Relaxed structures: Cu2AlGaSe4

In Cu2AlGaSe4, one Se atom in 16 was replaced by Sb, Te or Bi. All runs used one cell of 32 atoms, in which the atoms and the lattice relaxed.

Sb substituting for Se in Cu2AlGaSe4 (I-4), 1 in 16, spin-polarized, relaxed in PBE:
32
Lattice="5.6726 5.6727 -0.0241 -5.6658 5.6659 -0.0199 -0.0075 -5.7124 11.3635" pbc="T T T"
Al -2.829 2.845 0.013
Sb 1.23 1.44 1.374
Se 4.277 4.208 1.402
Se -1.396 4.253 1.398
Se 1.418 7.098 1.373
Ga 2.831 5.654 2.798
Cu 0.023 8.492 2.827
Cu -0.133 2.891 2.947
Ga -2.87 5.691 2.862
Se -1.448 1.376 4.322
Se -4.233 4.171 4.303
Se 1.427 4.219 4.263
Se -1.339 7.06 4.266
Cu 2.89 2.821 5.632
Al 0.013 -0.058 5.669
Cu -2.843 2.789 5.735
Al 0.036 5.65 5.678
Se 1.453 1.392 6.995
Se -1.42 -1.431 7.09
Se -4.22 1.35 7.132
Se -1.392 4.231 7.057
Cu 2.83 -0.011 8.422
Ga 0.013 -2.848 8.521
Cu -2.799 -0.043 8.543
Ga 0.047 2.788 8.461
Se 1.45 -1.375 9.884
Se -1.371 1.384 9.904
Se 4.188 1.398 9.876
Se 1.444 4.229 9.918
Cu 5.52 -0.125 11.231
Al -2.818 2.823 11.243
Cu 0 -0.052 11.338

Te substituting for Se in Cu2AlGaSe4 (I-4), 1 in 16, relaxed in PBE:
32
Lattice="5.6913 5.6929 -0.0079 -5.6907 5.6924 -0.0051 -0.003 -5.7054 11.255" pbc="T T T"
Cu -0.002 5.696 -0.003
Al 2.84 8.541 -0.007
Te 1.336 1.44 1.386
Se -1.41 4.254 1.389
Se 4.287 4.251 1.397
Se 1.413 7.129 1.381
Ga 2.837 5.692 2.803
Cu 0.009 8.528 2.808
Cu -0.087 2.913 2.921
Ga -2.809 5.642 2.87
Se -1.375 7.111 4.246
Se -1.442 1.414 4.271
Se -4.277 4.216 4.261
Se 1.417 4.271 4.255
Al 0 -0.022 5.619
Cu 2.87 2.844 5.606
Al 0.02 5.697 5.648
Cu -2.854 2.827 5.669
Se -1.43 -1.416 7.02
Se 1.445 1.401 6.964
Se -1.417 4.273 7.011
Se -4.252 1.397 7.059
Ga -0.002 -2.846 8.444
Cu 2.838 -0.001 8.389
Ga 0.029 2.821 8.397
Cu -2.829 -0.015 8.451
Se 1.436 -1.38 9.824
Se -1.404 1.412 9.829
Se 4.217 1.415 9.819
Se 1.44 4.252 9.828
Cu -0.093 5.603 11.142
Al -2.788 2.905 11.162

Bi substituting for Se in Cu2AlGaSe4 (I-4), 1 in 16, spin-polarized, relaxed in PBE:
32
Lattice="5.6849 5.6863 -0.0251 -5.6706 5.672 -0.0208 -0.0114 -5.724 11.3967" pbc="T T T"
Al -2.831 2.848 0.014
Bi 1.153 1.443 1.36
Se 4.282 4.203 1.415
Se -1.395 4.266 1.395
Se 1.429 7.111 1.375
Ga 2.837 5.667 2.805
Cu 0.046 8.503 2.843
Ga -2.861 5.711 2.894
Cu -0.203 2.971 3.039
Se -1.456 1.364 4.35
Se -4.226 4.166 4.327
Se 1.443 4.232 4.288
Se -1.312 7.071 4.29
Cu 2.914 2.826 5.649
Al 0.022 -0.069 5.687
Al 0.054 5.662 5.708
Cu -2.842 2.787 5.767
Se 1.465 1.393 6.997
Se -1.415 -1.434 7.113
Se -1.38 4.235 7.075
Se -4.217 1.347 7.167
Cu 2.837 -0.007 8.428
Ga 0.022 -2.847 8.546
Ga 0.063 2.784 8.471
Cu -2.79 -0.043 8.572
Se 1.462 -1.365 9.898
Se -1.354 1.387 9.924
Se 4.185 1.413 9.887
Se 1.457 4.229 9.934
Cu -0.229 5.461 11.158
Al -2.805 2.832 11.251
Cu 0.01 -0.052 11.366
